Relaxed structures: TaV2

Biaxial strain was applied to TaV2 in the (001) plane. Positive strain is tensile. The atoms and the rest of the lattice relaxed, so that the only stress is the imposed one.

TaV2 (Fd-3m), -1.5% biaxial strain in the (001) plane, relaxed in PBEsol (Quantum ESPRESSO):
{"group": "I4_1/amd", "origin": 2, "cell": {"a": 4.908, "c": 7.182}, "sites": [["Ta", "4b", 0, 0.25, 0.375], ["V", "8c", 0, 0, 0]]}

TaV2 (Fd-3m), -3% biaxial strain in the (001) plane, relaxed in PBEsol (Quantum ESPRESSO):
{"group": "I4_1/amd", "origin": 2, "cell": {"a": 4.833, "c": 7.303}, "sites": [["Ta", "4b", 0, 0.25, 0.375], ["V", "8c", 0, 0, 0]]}

TaV2 (Fd-3m), -4.5% biaxial strain in the (001) plane, relaxed in PBEsol (Quantum ESPRESSO):
{"group": "I4_1/amd", "origin": 2, "cell": {"a": 4.759, "c": 7.418}, "sites": [["Ta", "4b", 0, 0.25, 0.375], ["V", "8c", 0, 0, 0]]}

TaV2 (Fd-3m), -4.5% biaxial strain in the (001) plane, other dimensions held, relaxed in PBEsol (Quantum ESPRESSO):
{"group": "I4_1/amd", "origin": 2, "cell": {"a": 4.759, "c": 7.047}, "sites": [["Ta", "4b", 0, 0.25, 0.375], ["V", "8c", 0, 0, 0]]}
